Orthorhombic Hf2Co7NiGa6 from first principles

This crystal was built from HfCo4Ga3 (P4/mmm) by replacing 12.5% of the Co by Ni in an ordered pattern.

How was it computed?
The geometry is from r2SCAN (VASP, 450 eV cutoff) under symmetry constraints. Values from PBEsol (VASP) follow a separate relaxation.

Computing times, on virtual CPUs of a shared AMD EPYC server
Method | k-points | One run
r2SCAN (VASP) | 6×6×6 | 6.3 min on 16 CPUs
PBEsol (VASP) | 6×6×6 | 2.5 min on 12 CPUs
One run is the wall time to compute the 16-atom cell from scratch, at fixed geometry with those k-points, plus any analysis of its bands, orbitals and charges, which differs between methods.

The properties listed below are for a state with no moment on Co or Ni. Optical values are for the mean permittivity over polarisations, from direct transitions, broadened by 0.1 eV or more, and lack excitons, local fields and phonons. They have a k-mesh of their own (8×8×8), which can leave them a few per cent off. Free electrons have Gaussian fillings of 0.2 eV here, and an assumed damping of 0.1 eV. In tests on known metals, the reflectance of orange or red light was typically 5 points off, but up to 30 in coloured ones such as copper and gold. In tests on known crystals, the index and extinction at 193 nm were typically 0.1 off, and at times 0.6. The density of states is a broadened average over interpolated bands, and can be 20% or more from the value at the Fermi level itself.

Where are the atoms?
data_Hf2Co7NiGa6
_symmetry_space_group_name_H-M 'Fmm2'
_symmetry_Int_Tables_number 42
_cell_length_a 8.062
_cell_length_b 8.068
_cell_length_c 12.246
_cell_angle_alpha 90
_cell_angle_beta 90
_cell_angle_gamma 90
loop_
_atom_site_label
_atom_site_fract_x
_atom_site_fract_y
_atom_site_fract_z
Ni1 0 0 0.6149
Co1 0 0 0.118
Co2 0 0 0.3819
Co3 0 0 0.8832
Co4 0.25 0.25 0.1175
Co5 0.25 0.25 0.3828
Ga1 0 0.2508 0.4999
Ga2 0.2502 0 0.2506
Ga3 0.2509 0 0.4997
Hf1 0 0.2494 0.2507

What is known of its stability?
Its r2SCAN energy of mixing from HfCo4Ga3 and HfNi4Ga3 in the P4/mmm structure is +7 meV/atom.

What does the calculation predict?
Property | r2SCAN | PBEsol
Formation energy (eV/atom) | −0.306 | −0.429
Volume per atom (Å³) | 12.45 | 12.33
Reflectance at 589 nm (%) | 50.6 | 51.2
Refractive index at 589 nm | 3.49 | 3.42
Extinction coefficient at 193 nm | 2.18 | 2.36
Density of states within 0.4 eV of E_F (states/eV per atom) | 0.63 | 0.69

It has no band gap in r2SCAN, and the states at the Fermi level are mainly Co d.